GaCrO3 (R3c)

This crystal was derived from InCrO3 (R3c; itself made from Cr2O3 by substitution) by replacing In by Ga.

We optimised the atoms and lattice with plane-wave PBE in Quantum ESPRESSO, keeping the symmetry. We then ran the hybrid HSE06 (VASP) on the result. For comparison we relaxed it with PBE+U (VASP; U = 3 eV on Cr d).

Computing times, on virtual CPUs of a shared server
Method | k-points | One run
PBE (Quantum ESPRESSO) | 5×5×5 | 3.6 min on 2 CPUs
PBE+U (VASP) | 5×5×5 | not given
r2SCAN (VASP) | 5×5×5 | not given
HSE06 (VASP) | 3×3×3 | not given
One run is the wall time to compute the 10-atom cell from scratch, at fixed geometry with those k-points, plus any analysis of its bands, orbitals and charges, which differs between methods.

The HSE06 k-mesh misses a band edge, which was reached by a step of 0.20 eV along the PBE bands. Bulk GaCrO3 was computed with parallel spins. At its relaxed geometry under PBE, one antiparallel start ends about 40 meV per magnetic atom higher, and no other order was tried.

data_GaCrO3
_symmetry_space_group_name_H-M 'R3c'
_symmetry_Int_Tables_number 161
_cell_length_a 5.053
_cell_length_b 5.053
_cell_length_c 13.597
_cell_angle_alpha 90
_cell_angle_beta 90
_cell_angle_gamma 120
loop_
_atom_site_label
_atom_site_fract_x
_atom_site_fract_y
_atom_site_fract_z
O1 0.0029 0.3042 0.2477
Cr1 0 0 0.1503
Ga1 0 0 0.3566

Cr has 6 O at 1.99 to 2.02 Å; Ga has 6 O at 1.94 to 2.13 Å.

Property | Method and value
Band gap (eV) | PBE gives 1.47, HSE06 gives 4.24, PBE+U gives 2.52
Formation energy (eV/atom) | PBE gives −1.858
Spin moment per atom (μB) | PBE gives 0.60, HSE06 gives 0.60, PBE+U gives 0.60
Volume per atom (Å³) | PBE gives 10.02, PBE+U gives 10.18
Harmonic-mean electron mass (m_e) | PBE gives 1.850, PBE+U gives 1.663

In PBE the valence edge is mainly Cr d and O p; the conduction edge is mainly Cr d.

At 0 K, the machine-learned potential MACE-MPA-0 finds no imaginary vibration in a supercell of 80 atoms.